Relaxed structures: Ta3AlC2

In Ta3AlC2, every Ta atom was replaced by Ti, Nb or Mo. Each began in the structure of Ta3AlC2, and the atoms and the lattice relaxed within its symmetry.

Mo3AlC2 (P63/mmc), held on the lattice of Ta3AlC2, relaxed in PBEsol (GPAW):
{"group": "P6_3/mmc", "cell": {"a": 3.077, "c": 19.156}, "sites": [["Al", "2b", 0, 0, 0.25], ["C", "4f", "1/3", "2/3", 0.569], ["Mo", "2a", 0, 0, 0], ["Mo", "4f", "1/3", "2/3", 0.1276]]}
